Ca4Ga2Al (R-3m)

The starting structure is a calculated one from the Alexandria database (agm006012135).

Our DFT code relaxed the cell in r2SCAN, with our DFT code's soft PAW datasets, plane waves to 500 eV, Gaussian smearing of 0.1 eV. A copy was also relaxed with the hybrid HSE06 (our DFT code) and PBEsol (our DFT code).

Computing times, on virtual CPUs of a shared AMD EPYC server
Method | k-points | One run
r2SCAN (our DFT code) | 9×9×9 | 69 s on 1 CPU
PBEsol (our DFT code) | 9×9×9 | 41 s on 1 CPU
r2SCAN+SOC (our DFT code) | 9×9×9 | 96 s on 2 CPUs
r2SCAN-L (VASP) | 9×9×9 | not given
HSE06 (our DFT code) | 7×7×7 | 36 s on 8 CPUs
One run is the wall time to compute the 7-atom cell from scratch, at fixed geometry with those k-points, plus any analysis of its bands, orbitals and charges, which differs between methods.

The resistivity is only the part that phonons cause in a perfect, ordered crystal, by the Boltzmann equation with harmonic phonons and no thermal expansion. In tests, half of 74 compounds measured 1.1 to 2 times r2SCAN's value, or 1.2 to 2.1 times PBEsol's, in part from their defects. A quarter measured more, carbides often several times as much, and a few about a third less than was computed. The mean over directions is the inverse of the mean conductivity, and is near a polycrystal's value. HSE06 tends to make a metal's bands too wide and its moments too large, so a GGA is often nearer to measurement.

The crystal is trigonal (R-3m). Its primitive cell in extended XYZ format, in Å:
7
Lattice="5.1564 0 0 -2.5782 -4.4655 0 0 2.977 -8.4432" pbc="T T T"
Al 0 0 0
Ca 2.578 -1.489 -5.243
Ca 0 0 -3.201
Ca 2.578 1.489 -7.325
Ca 0 -2.977 -1.118
Ga 2.578 -1.489 -2.018
Ga 0 0 -6.425

Formation energy (eV/atom): r2SCAN gives −0.330, HSE06 gives −0.277, PBEsol gives −0.299
Volume per atom (Å³): r2SCAN gives 27.77, HSE06 gives 28.32, PBEsol gives 26.87
Resistivity from phonons at 300 K (mean over directions), in μΩ cm: r2SCAN gives 42, PBEsol gives 39
Bulk modulus (GPa): PBEsol gives 33

It has no band gap in r2SCAN. It has none in HSE06 either.

At 0 K, r2SCAN finds no imaginary vibration in a supercell of 56 atoms, though the machine-learned potential SevenNet-0 finds it unstable, with imaginary vibration in a supercell of 28 atoms (down to 58i cm⁻¹).